Relaxed structures: ZrZn2Sb

In ZrZn2Sb, every Zr atom was replaced by Ti, Hf or Ta. Each began in the structure of ZrZn2Sb, and the atoms and the lattice relaxed within its symmetry.

ZrZn2Sb (I-4m2), relaxed in OFR2 (VASP):
{"group": "I-4m2", "cell": {"a": 3.981, "c": 9.194}, "sites": [["Sb", "2c", 0, 0.5, 0.25], ["Zn", "2b", 0, 0, 0.5], ["Zn", "2d", 0, 0.5, 0.75], ["Zr", "2a", 0, 0, 0]]}

ZrZn2Sb (I-4m2), relaxed in rSCAN (GPAW):
{"group": "I-4m2", "cell": {"a": 4.002, "c": 9.243}, "sites": [["Sb", "2c", 0, 0.5, 0.25], ["Zn", "2b", 0, 0, 0.5], ["Zn", "2d", 0, 0.5, 0.75], ["Zr", "2a", 0, 0, 0]]}

TiZn2Sb (I-4m2), relaxed in PBEsol (our DFT code):
{"group": "I-4m2", "cell": {"a": 3.894, "c": 8.754}, "sites": [["Sb", "2c", 0, 0.5, 0.25], ["Ti", "2a", 0, 0, 0], ["Zn", "2b", 0, 0, 0.5], ["Zn", "2d", 0, 0.5, 0.75]]}

TiZn2Sb (I-4m2), relaxed in OFR2 (VASP):
{"group": "I-4m2", "cell": {"a": 3.896, "c": 8.778}, "sites": [["Sb", "2c", 0, 0.5, 0.25], ["Ti", "2a", 0, 0, 0], ["Zn", "2b", 0, 0, 0.5], ["Zn", "2d", 0, 0.5, 0.75]]}

TiZn2Sb (I-4m2), relaxed in rSCAN (GPAW):
{"group": "I-4m2", "cell": {"a": 3.913, "c": 8.818}, "sites": [["Sb", "2c", 0, 0.5, 0.25], ["Ti", "2a", 0, 0, 0], ["Zn", "2b", 0, 0, 0.5], ["Zn", "2d", 0, 0.5, 0.75]]}

HfZn2Sb (I-4m2), relaxed in PBEsol (our DFT code):
{"group": "I-4m2", "cell": {"a": 3.96, "c": 9.087}, "sites": [["Hf", "2a", 0, 0, 0], ["Sb", "2c", 0, 0.5, 0.25], ["Zn", "2b", 0, 0, 0.5], ["Zn", "2d", 0, 0.5, 0.75]]}

HfZn2Sb (I-4m2), relaxed in OFR2 (VASP):
{"group": "I-4m2", "cell": {"a": 3.959, "c": 9.11}, "sites": [["Hf", "2a", 0, 0, 0], ["Sb", "2c", 0, 0.5, 0.25], ["Zn", "2b", 0, 0, 0.5], ["Zn", "2d", 0, 0.5, 0.75]]}

HfZn2Sb (I-4m2), relaxed in rSCAN (GPAW):
{"group": "I-4m2", "cell": {"a": 3.982, "c": 9.164}, "sites": [["Hf", "2a", 0, 0, 0], ["Sb", "2c", 0, 0.5, 0.25], ["Zn", "2b", 0, 0, 0.5], ["Zn", "2d", 0, 0.5, 0.75]]}

TaZn2Sb (I-4m2), relaxed in PBEsol (our DFT code):
{"group": "I-4m2", "cell": {"a": 3.914, "c": 8.7}, "sites": [["Sb", "2c", 0, 0.5, 0.25], ["Ta", "2a", 0, 0, 0], ["Zn", "2b", 0, 0, 0.5], ["Zn", "2d", 0, 0.5, 0.75]]}

TaZn2Sb (I-4m2), relaxed in OFR2 (VASP):
{"group": "I-4m2", "cell": {"a": 3.916, "c": 8.709}, "sites": [["Sb", "2c", 0, 0.5, 0.25], ["Ta", "2a", 0, 0, 0], ["Zn", "2b", 0, 0, 0.5], ["Zn", "2d", 0, 0.5, 0.75]]}

TaZn2Sb (I-4m2), relaxed in rSCAN (GPAW):
{"group": "I-4m2", "cell": {"a": 3.933, "c": 8.745}, "sites": [["Sb", "2c", 0, 0.5, 0.25], ["Ta", "2a", 0, 0, 0], ["Zn", "2b", 0, 0, 0.5], ["Zn", "2d", 0, 0.5, 0.75]]}

TiZn2Sb (I-4m2), held on the lattice of ZrZn2Sb, relaxed in r2SCAN (our DFT code):
{"group": "I-4m2", "cell": {"a": 4.007, "c": 9.254}, "sites": [["Sb", "2c", 0, 0.5, 0.25], ["Ti", "2a", 0, 0, 0], ["Zn", "2b", 0, 0, 0.5], ["Zn", "2d", 0, 0.5, 0.75]]}

TiZn2Sb (I-4m2), held on the lattice of ZrZn2Sb, relaxed in PBEsol (our DFT code):
{"group": "I-4m2", "cell": {"a": 3.976, "c": 9.159}, "sites": [["Sb", "2c", 0, 0.5, 0.25], ["Ti", "2a", 0, 0, 0], ["Zn", "2b", 0, 0, 0.5], ["Zn", "2d", 0, 0.5, 0.75]]}

TiZn2Sb (I-4m2), held on the lattice of ZrZn2Sb, relaxed in OFR2 (VASP):
{"group": "I-4m2", "cell": {"a": 3.981, "c": 9.194}, "sites": [["Sb", "2c", 0, 0.5, 0.25], ["Ti", "2a", 0, 0, 0], ["Zn", "2b", 0, 0, 0.5], ["Zn", "2d", 0, 0.5, 0.75]]}

TiZn2Sb (I-4m2), held on the lattice of ZrZn2Sb, relaxed in rSCAN (GPAW):
{"group": "I-4m2", "cell": {"a": 4.002, "c": 9.243}, "sites": [["Sb", "2c", 0, 0.5, 0.25], ["Ti", "2a", 0, 0, 0], ["Zn", "2b", 0, 0, 0.5], ["Zn", "2d", 0, 0.5, 0.75]]}
